Relaxed structures: InGaAsI

In InGaAsI, every Ga atom was replaced by Al or Sc. Each began in the structure of InGaAsI, and the atoms and the lattice relaxed within its symmetry.

InScAsI (P-6m2), held on the lattice of InGaAsI, relaxed in rev-vdW-DF2 (VASP):
{"group": "P-6m2", "cell": {"a": 4.065, "c": 19.535}, "sites": [["As", "2i", "2/3", "1/3", 0.1455], ["I", "2h", "1/3", "2/3", 0.2999], ["In", "2i", "2/3", "1/3", 0.4037], ["Sc", "2g", 0, 0, 0.0971]]}
